Relaxed structures: Ti

The amount of Li in Ti was varied, by putting it in place of one Ti atom (14-fold site) in cells of 36, 18 and 9 atoms. In each cell the atoms and the lattice relaxed.

Ti (P6/mmm), relaxed in r2SCAN-L (VASP):
{"group": "P6/mmm", "cell": {"a": 4.574, "c": 2.822}, "sites": [["Ti", "1a", 0, 0, 0], ["Ti", "2d", "1/3", "2/3", 0.5]]}

Li substituting for Ti (14-fold site) in Ti (P6/mmm), 2.78% Li, relaxed in r2SCAN (our DFT code):
{"group": "P6/mmm", "cell": {"a": 9.103, "c": 8.49}, "sites": [["Li", "1a", 0, 0, 0], ["Ti", "2d", "1/3", "2/3", 0.5], ["Ti", "2e", 0, 0, 0.3344], ["Ti", "3f", 0, 0.5, 0], ["Ti", "4h", "1/3", "2/3", 0.1673], ["Ti", "6i", 0, 0.5, 0.3328], ["Ti", "6m", 0.1664, 0.3327, 0.5], ["Ti", "12o", 0.1672, 0.3345, 0.1672]]}

Li substituting for Ti (14-fold site) in Ti (P6/mmm), 2.78% Li, relaxed in PBEsol (our DFT code):
{"group": "P6/mmm", "cell": {"a": 9.004, "c": 8.404}, "sites": [["Li", "1a", 0, 0, 0], ["Ti", "2d", "1/3", "2/3", 0.5], ["Ti", "2e", 0, 0, 0.3347], ["Ti", "3f", 0, 0.5, 0], ["Ti", "4h", "1/3", "2/3", 0.1673], ["Ti", "6i", 0, 0.5, 0.3328], ["Ti", "6m", 0.1663, 0.3327, 0.5], ["Ti", "12o", 0.1673, 0.3345, 0.1673]]}

Li substituting for Ti (14-fold site) in Ti (P6/mmm), 2.78% Li, relaxed in HSE06 (our DFT code):
{"group": "P6/mmm", "cell": {"a": 9.078, "c": 8.477}, "sites": [["Li", "1a", 0, 0, 0], ["Ti", "2d", "1/3", "2/3", 0.5], ["Ti", "2e", 0, 0, 0.333], ["Ti", "3f", 0, 0.5, 0], ["Ti", "4h", "1/3", "2/3", 0.1673], ["Ti", "6i", 0, 0.5, 0.3328], ["Ti", "6m", 0.1663, 0.3327, 0.5], ["Ti", "12o", 0.1672, 0.3344, 0.167]]}

Li substituting for Ti (14-fold site) in Ti (P6/mmm), 5.56% Li, relaxed in r2SCAN (our DFT code):
{"group": "R-3m", "cell": {"a": 7.865, "c": 16.999}, "sites": [["Li", "3a", 0, 0, 0], ["Ti", "3b", 0, 0, 0.5], ["Ti", "6c", 0, 0, 0.1679], ["Ti", "6c", 0, 0, 0.3331], ["Ti", "36i", 0.0002, 0.3366, 0.9163]]}

Li substituting for Ti (14-fold site) in Ti (P6/mmm), 5.56% Li, relaxed in PBEsol (our DFT code):
{"group": "R-3m", "cell": {"a": 7.781, "c": 16.825}, "sites": [["Li", "3a", 0, 0, 0], ["Ti", "3b", 0, 0, 0.5], ["Ti", "6c", 0, 0, 0.1679], ["Ti", "6c", 0, 0, 0.333], ["Ti", "36i", 0.0003, 0.3364, 0.9163]]}

Li substituting for Ti (14-fold site) in Ti (P6/mmm), 5.56% Li, relaxed in HSE06 (our DFT code):
{"group": "R-3m", "cell": {"a": 7.848, "c": 16.971}, "sites": [["Li", "3a", 0, 0, 0], ["Ti", "3b", 0, 0, 0.5], ["Ti", "6c", 0, 0, 0.1679], ["Ti", "6c", 0, 0, 0.3331], ["Ti", "36i", 0.0003, 0.3377, 0.9165]]}

Li substituting for Ti (14-fold site) in Ti (P6/mmm), 11.1% Li, relaxed in r2SCAN (our DFT code):
{"group": "R-3", "cell": {"a": 7.866, "c": 8.432}, "sites": [["Li", "3a", 0, 0, 0], ["Ti", "6c", 0, 0, 0.352], ["Ti", "18f", 0.0267, 0.3908, 0.8366]]}

Li substituting for Ti (14-fold site) in Ti (P6/mmm), 11.1% Li, relaxed in PBEsol (our DFT code):
{"group": "R-3", "cell": {"a": 7.78, "c": 8.359}, "sites": [["Li", "3a", 0, 0, 0], ["Ti", "6c", 0, 0, 0.3506], ["Ti", "18f", 0.025, 0.3873, 0.8369]]}

Li substituting for Ti (14-fold site) in Ti (P6/mmm), 11.1% Li, relaxed in LDA (GPAW):
{"group": "R-3", "cell": {"a": 7.662, "c": 8.263}, "sites": [["Li", "3a", 0, 0, 0], ["Ti", "6c", 0, 0, 0.3506], ["Ti", "18f", 0.0256, 0.3867, 0.8383]]}

Li substituting for Ti (14-fold site) in Ti (P6/mmm), 11.1% Li, relaxed in r2SCAN-L (VASP):
{"group": "R-3", "cell": {"a": 7.882, "c": 8.421}, "sites": [["Li", "3a", 0, 0, 0], ["Ti", "6c", 0, 0, 0.3503], ["Ti", "18f", 0.0252, 0.3885, 0.8341]]}

Li substituting for Ti (14-fold site) in Ti (P6/mmm), 11.1% Li, relaxed in HSE06 (our DFT code):
{"group": "R-3", "cell": {"a": 7.861, "c": 8.41}, "sites": [["Li", "3a", 0, 0, 0], ["Ti", "6c", 0, 0, 0.3518], ["Ti", "18f", 0.0254, 0.3909, 0.8323]]}
